Relaxed structures: Y3NiAlS7

Biaxial strain was applied to Y3NiAlS7 in the (0001) plane. Positive strain is tensile. Indices refer to the conventional cell of the ordered crystal (P63). The atoms and the rest of the lattice relaxed, so that the only stress is the imposed one.

Y3NiAlS7 (P63), spin-polarized, not the ground state, relaxed in PBE (Quantum ESPRESSO) (doubtful):
{"group": "P6_3", "cell": {"a": 9.57, "c": 6.12}, "sites": [["Al", "2b", "1/3", "2/3", 0.1488], ["Ni", "2a", 0, 0, 0.0619], ["S", "2b", "1/3", "2/3", 0.5141], ["S", "6c", 0.089, 0.5703, 0.9946], ["S", "6c", 0.097, 0.2287, 0.315], ["Y", "6c", 0.1523, 0.3742, 0.7247]]}

Y3NiAlS7 (P63), -2% biaxial strain in the (0001) plane, spin-polarized, not the ground state, relaxed in PBE (Quantum ESPRESSO) (doubtful):
{"group": "P6_3", "cell": {"a": 9.38, "c": 6.238}, "sites": [["Al", "2b", "1/3", "2/3", 0.1477], ["Ni", "2a", 0, 0, 0.0648], ["S", "2b", "1/3", "2/3", 0.5069], ["S", "6c", 0.0844, 0.5605, 0.9957], ["S", "6c", 0.1023, 0.2306, 0.319], ["Y", "6c", 0.1621, 0.3756, 0.7215]]}

Y3NiAlS7 (P63), -1% biaxial strain in the (0001) plane, spin-polarized, not the ground state, relaxed in PBE (Quantum ESPRESSO) (doubtful):
{"group": "P6_3", "cell": {"a": 9.475, "c": 6.18}, "sites": [["Al", "2b", "1/3", "2/3", 0.1485], ["Ni", "2a", 0, 0, 0.0629], ["S", "2b", "1/3", "2/3", 0.5107], ["S", "6c", 0.0868, 0.5658, 0.9951], ["S", "6c", 0.0994, 0.2297, 0.317], ["Y", "6c", 0.1567, 0.3749, 0.7232]]}

Y3NiAlS7 (P63), +1% biaxial strain in the (0001) plane, relaxed in PBE (Quantum ESPRESSO) (doubtful):
{"group": "P6_3", "cell": {"a": 9.667, "c": 6.061}, "sites": [["Al", "2b", "1/3", "2/3", 0.1493], ["Ni", "2a", 0, 0, 0.0599], ["S", "2b", "1/3", "2/3", 0.5177], ["S", "6c", 0.0913, 0.5747, 0.9944], ["S", "6c", 0.0947, 0.2278, 0.3127], ["Y", "6c", 0.1482, 0.3735, 0.7265]]}

Y3NiAlS7 (P63), +2% biaxial strain in the (0001) plane, other dimensions held, spin-polarized, not the ground state, relaxed in PBE (Quantum ESPRESSO) (doubtful):
{"group": "P6_3", "cell": {"a": 9.762, "c": 6.121}, "sites": [["Al", "2b", "1/3", "2/3", 0.147], ["Ni", "2a", 0, 0, 0.0649], ["S", "2b", "1/3", "2/3", 0.5143], ["S", "6c", 0.0938, 0.5782, 0.9908], ["S", "6c", 0.0943, 0.2254, 0.3184], ["Y", "6c", 0.1464, 0.3737, 0.7247]]}
